Relaxed structures: Li2HOI

Films of Li2HOI with (001) faces were cut to different thicknesses. Each has the bulk's composition, and bare surfaces. The in-plane lattice was held at the bulk's, and all atoms relaxed.

Li2HOI (Pnma), relaxed in PBE (VASP):
{"group": "Pnma", "cell": {"a": 10.585, "b": 5.624, "c": 6.6}, "sites": [["H", "4c", 0.0536, 0.25, 0.7205], ["I", "4c", 0.1789, 0.25, 0.0779], ["Li", "8d", 0.1071, 0.5005, 0.4341], ["O", "4c", 0.02, 0.25, 0.582]]}

The (001) surface of Li2HOI (Pnma), 6.6 Å film, relaxed in PBE (VASP):
20
Lattice="10.5852 0 0 0 5.6235 0 0 0 19.2101" pbc="T T F"
H 0.646 1.406 6.944
I 3.146 4.218 7.435
O 0.246 1.406 7.832
I 7.118 1.406 8.038
Li 9.482 0.081 8.113
Li 9.482 2.731 8.113
Li 1.225 2.853 8.743
Li 1.225 5.582 8.743
O 10.372 4.218 8.863
H 4.694 4.218 9.435
H 9.986 4.218 9.775
O 5.079 4.218 10.347
Li 6.517 2.853 10.467
Li 6.517 5.582 10.467
Li 4.189 0.081 11.097
Li 4.189 2.731 11.097
I 1.825 1.406 11.172
O 5.539 1.406 11.378
I 8.438 4.218 11.775
H 5.938 1.406 12.266

The (001) surface of Li2HOI (Pnma), 9.9 Å film, relaxed in PBE (VASP):
30
Lattice="10.5852 0 0 0 5.6235 0 0 0 22.5102" pbc="T T F"
H 0.598 1.406 6.661
I 3.486 4.218 7.41
O 0.332 1.406 7.597
Li 9.598 0.091 8.061
Li 9.598 2.72 8.061
I 7.238 1.406 8.338
Li 1.432 2.851 8.419
Li 1.432 5.584 8.419
O 10.572 4.218 8.67
H 10.33 4.218 9.623
H 4.609 4.218 9.845
Li 6.381 0.002 10.73
Li 6.381 2.809 10.73
O 5.041 4.218 10.732
I 1.918 1.406 10.851
I 8.667 4.218 11.66
O 5.545 1.406 11.779
Li 4.205 2.814 11.78
Li 4.205 5.621 11.78
H 5.976 1.406 12.665
H 0.256 1.406 12.887
O 0.014 1.406 13.84
Li 9.153 0.039 14.091
Li 9.153 2.773 14.091
I 3.347 4.218 14.172
Li 0.987 2.903 14.449
Li 0.987 5.532 14.449
O 10.253 4.218 14.913
I 7.1 1.406 15.101
H 9.987 4.218 15.849

The (001) surface of Li2HOI (Pnma), 13.2 Å film, relaxed in PBE (VASP):
40
Lattice="10.5852 0 0 0 5.6235 0 0 0 25.8103" pbc="T T F"
H 0.553 1.406 6.679
I 3.368 4.218 7.386
O 0.259 1.406 7.606
Li 9.525 0.091 8.052
Li 9.525 2.721 8.052
I 7.168 1.406 8.319
Li 1.341 2.849 8.457
Li 1.341 5.586 8.457
O 10.472 4.218 8.697
H 10.222 4.218 9.648
H 4.587 4.218 9.741
O 4.991 4.218 10.641
Li 6.333 2.817 10.7
Li 6.333 5.618 10.7
I 1.784 1.406 10.871
Li 4.095 0 11.64
Li 4.095 2.812 11.64
O 5.443 1.406 11.69
I 8.589 4.218 11.77
H 5.831 1.406 12.592
H 0.539 1.406 13.219
I 3.296 4.218 14.041
O 0.15 1.406 14.12
Li 9.387 0 14.17
Li 9.387 2.812 14.17
I 7.076 1.406 14.94
Li 1.04 2.817 15.111
Li 1.04 5.618 15.111
O 10.284 4.218 15.169
H 9.88 4.218 16.07
H 4.929 4.218 16.163
O 5.179 4.218 17.114
Li 6.633 2.849 17.353
Li 6.633 5.586 17.353
I 1.876 1.406 17.491
Li 4.232 0.091 17.758
Li 4.232 2.721 17.758
O 5.551 1.406 18.204
I 8.661 4.218 18.424
H 5.846 1.406 19.131
